Relaxed structures: Nb4Ru

In Nb4Ru, a fraction x of the Nb atoms was replaced by Ta. Every composition used one cell of 15 atoms with 12 of these sites, and the atoms and the lattice relaxed.

Nb4Ru (C2/m), relaxed in r2SCAN (our DFT code):
{"group": "C2/m", "cell": {"a": 7.948, "b": 4.589, "c": 5.351, "beta": 119.65}, "sites": [["Nb", "4i", 0.1022, 0.5, 0.8067], ["Nb", "4i", 0.196, 0, 0.5884], ["Ru", "2a", 0, 0, 0]]}

Nb4Ru (C2/m), relaxed in PBEsol (VASP):
{"group": "C2/m", "cell": {"a": 7.883, "b": 4.554, "c": 5.299, "beta": 119.73}, "sites": [["Nb", "4i", 0.1021, 0.5, 0.8063], ["Nb", "4i", 0.1965, 0, 0.5898], ["Ru", "2a", 0, 0, 0]]}

TaNb3Ru (Cm), relaxed in r2SCAN (our DFT code):
{"group": "Cm", "cell": {"a": 7.958, "b": 4.594, "c": 5.344, "beta": 119.71}, "sites": [["Nb", "2a", 0.1031, 0.5, 0.8095], ["Nb", "2a", 0.3028, 0.5, 0.4083], ["Nb", "2a", 0.3997, 0, 0.199], ["Ru", "2a", 0.4996, 0.5, 0.9989], ["Ta", "2a", 0.1947, 0, 0.5842]]}

TaNb3Ru (Cm), relaxed in PBEsol (VASP):
{"group": "Cm", "cell": {"a": 7.897, "b": 4.562, "c": 5.297, "beta": 119.8}, "sites": [["Nb", "2a", 0.1005, 0.5, 0.8015], ["Nb", "2a", 0.1976, 0, 0.5928], ["Nb", "2a", 0.397, 0, 0.1911], ["Ru", "2a", 0.0003, 0, 0.0009], ["Ta", "2a", 0.3046, 0.5, 0.4138]]}

Ta2Nb2Ru (C2/m), relaxed in r2SCAN (our DFT code):
{"group": "C2/m", "cell": {"a": 7.893, "b": 4.555, "c": 5.392, "beta": 119.18}, "sites": [["Nb", "4i", 0.1957, 0, 0.5872], ["Ru", "2a", 0, 0, 0], ["Ta", "4i", 0.1033, 0.5, 0.8098]]}

Ta2Nb2Ru (C2/m), relaxed in PBEsol (VASP):
{"group": "C2/m", "cell": {"a": 7.851, "b": 4.532, "c": 5.337, "beta": 119.31}, "sites": [["Nb", "4i", 0.196, 0, 0.5881], ["Ru", "2a", 0, 0, 0], ["Ta", "4i", 0.1031, 0.5, 0.8093]]}

Ta10Nb2Ru3 (Cm), relaxed in PBEsol (VASP):
{"group": "Cm", "cell": {"a": 7.871, "b": 13.627, "c": 5.336, "beta": 119.44}, "sites": [["Nb", "4b", 0.1972, 0.3335, 0.5913], ["Ru", "2a", 0.001, 0, 0.0013], ["Ru", "4b", 0.4998, 0.1664, 0.0003], ["Ta", "2a", 0.1019, 0.5, 0.8056], ["Ta", "2a", 0.1957, 0, 0.5874], ["Ta", "2a", 0.3036, 0.5, 0.4141], ["Ta", "2a", 0.3958, 0, 0.19], ["Ta", "4b", 0.1017, 0.1671, 0.8053], ["Ta", "4b", 0.3054, 0.1674, 0.4145], ["Ta", "4b", 0.3969, 0.3337, 0.1895]]}

Ta4Ru (C2/m), relaxed in r2SCAN (our DFT code):
{"group": "C2/m", "cell": {"a": 7.917, "b": 4.571, "c": 5.375, "beta": 119.45}, "sites": [["Ru", "2a", 0, 0, 0], ["Ta", "4i", 0.1025, 0.5, 0.8073], ["Ta", "4i", 0.1955, 0, 0.5865]]}

Ta4Ru (C2/m), relaxed in PBEsol (VASP):
{"group": "C2/m", "cell": {"a": 7.884, "b": 4.549, "c": 5.333, "beta": 119.53}, "sites": [["Ru", "2a", 0, 0, 0], ["Ta", "4i", 0.1024, 0.5, 0.8072], ["Ta", "4i", 0.1959, 0, 0.5876]]}
